Orthorhombic Cu2Ir from first principles

This crystal was modelled from Cu2In (Cmcm) by replacing In by Ir.

r2SCAN: meta-GGA DFT, gave the structure
PBEsol: plane-wave DFT, relaxed for itself

Computing times, on virtual CPUs of a shared AMD EPYC server
Method | k-points | One run
r2SCAN | 9×9×8 | 61 s on 1 CPU
PBEsol | 9×9×8 | 34 s on 1 CPU
r2SCAN+SOC | 9×9×8 | 79 s on 2 CPUs
HSE06 | 7×7×7 | 47 s on 4 CPUs
One run is the wall time to compute the 6-atom cell from scratch, at fixed geometry with those k-points, plus any analysis of its bands, orbitals and charges, which differs between methods.

The plasma energy is the unscreened one, from the bands' slopes on the Fermi surface, which was sampled on a fine grid of its own, and not on the k-mesh. It is not the plasmon's energy, which is shifted by transitions between bands. Among metals that have been measured, Drude fits to optical data mostly come within 10% of such values for simple and noble metals. They are up to about 40% lower for transition metals and their compounds, and lower still for strongly correlated ones. The mean over directions is a root mean square. Spin-orbit coupling can matter with Ir: in tests on metals with 5d elements, it lowered the plasma energy by 5% typically and 17% at most. The resistivity is only the part that phonons cause in a perfect, ordered crystal, by the Boltzmann equation with harmonic phonons and no thermal expansion. In tests, half of 74 compounds measured 1.1 to 2 times r2SCAN's value, or 1.2 to 2.1 times PBEsol's, in part from their defects. A quarter measured more, carbides often several times as much, and a few about a third less than was computed. Spin-orbit coupling is left out, and can matter with Ir: in tests with Ta, W, Re, Ir and Pt, leaving it out put the resistivity 4 to 36% low. The mean over directions is the inverse of the mean conductivity, and is near a polycrystal's value.

The crystal is orthorhombic (Cmcm). Its primitive cell in POSCAR format:
Cu2Ir
1.0
3.9346 -2.2357 0
3.9346 2.2357 0
0 0 4.3089
Cu Ir
4 2
Direct
0.0142 0.3181 0.25
0.9858 0.6819 0.75
0.3181 0.0142 0.75
0.6819 0.9858 0.25
0.3499 0.6501 0.25
0.6501 0.3499 0.75

Method | Formation energy (eV/atom) | Volume per atom (Å³) | Resistivity from phonons at 300 K (mean over directions), in μΩ cm | Drude plasma energy (mean over directions), in eV
r2SCAN | 0.139 | 12.63 | 16.76 | 4.01
PBEsol | 0.162 | 12.46 | 16.01 | 3.96

It has no band gap in r2SCAN, and the states at the Fermi level are mainly Ir d and Cu d. It has none in HSE06 either.

At 0 K, r2SCAN finds no imaginary vibration in a supercell of 162 atoms. In r2SCAN it is unstable against its elements.